Relaxed structures: Mn3Co2Ni7

A uniaxial stress strained Mn3Co2Ni7 along [100]. Positive strain is tensile. The atoms and the rest of the lattice relaxed, so that the only stress is the imposed one.

Mn3Co2Ni7 (Pmmm), -0.75% uniaxial strain along [100], spin-polarized, relaxed in PBEsol (VASP):
{"group": "Pmmm", "cell": {"a": 3.44, "b": 3.514, "c": 10.545}, "sites": [["Co", "1b", 0.5, 0, 0], ["Co", "1h", 0.5, 0.5, 0.5], ["Mn", "1c", 0, 0, 0.5], ["Mn", "2q", 0, 0, 0.1647], ["Ni", "1e", 0, 0.5, 0], ["Ni", "2r", 0, 0.5, 0.3331], ["Ni", "2s", 0.5, 0, 0.3331], ["Ni", "2t", 0.5, 0.5, 0.1656]]}

Mn3Co2Ni7 (Pmmm), -1.5% uniaxial strain along [100], spin-polarized, relaxed in PBEsol (VASP):
{"group": "Pmmm", "cell": {"a": 3.414, "b": 3.524, "c": 10.577}, "sites": [["Co", "1b", 0.5, 0, 0], ["Co", "1h", 0.5, 0.5, 0.5], ["Mn", "1c", 0, 0, 0.5], ["Mn", "2q", 0, 0, 0.1647], ["Ni", "1e", 0, 0.5, 0], ["Ni", "2r", 0, 0.5, 0.3331], ["Ni", "2s", 0.5, 0, 0.3331], ["Ni", "2t", 0.5, 0.5, 0.1656]]}

Mn3Co2Ni7 (Pmmm), -2.25% uniaxial strain along [100], spin-polarized, relaxed in PBEsol (VASP):
{"group": "Pmmm", "cell": {"a": 3.388, "b": 3.534, "c": 10.61}, "sites": [["Co", "1b", 0.5, 0, 0], ["Co", "1h", 0.5, 0.5, 0.5], ["Mn", "1c", 0, 0, 0.5], ["Mn", "2q", 0, 0, 0.1647], ["Ni", "1e", 0, 0.5, 0], ["Ni", "2r", 0, 0.5, 0.3331], ["Ni", "2s", 0.5, 0, 0.3331], ["Ni", "2t", 0.5, 0.5, 0.1657]]}

Mn3Co2Ni7 (Pmmm), -2.25% uniaxial strain along [100], other dimensions held, spin-polarized, relaxed in PBEsol (VASP):
{"group": "Pmmm", "cell": {"a": 3.388, "b": 3.505, "c": 10.515}, "sites": [["Co", "1b", 0.5, 0, 0], ["Co", "1h", 0.5, 0.5, 0.5], ["Mn", "1c", 0, 0, 0.5], ["Mn", "2q", 0, 0, 0.1645], ["Ni", "1e", 0, 0.5, 0], ["Ni", "2r", 0, 0.5, 0.333], ["Ni", "2s", 0.5, 0, 0.333], ["Ni", "2t", 0.5, 0.5, 0.1655]]}
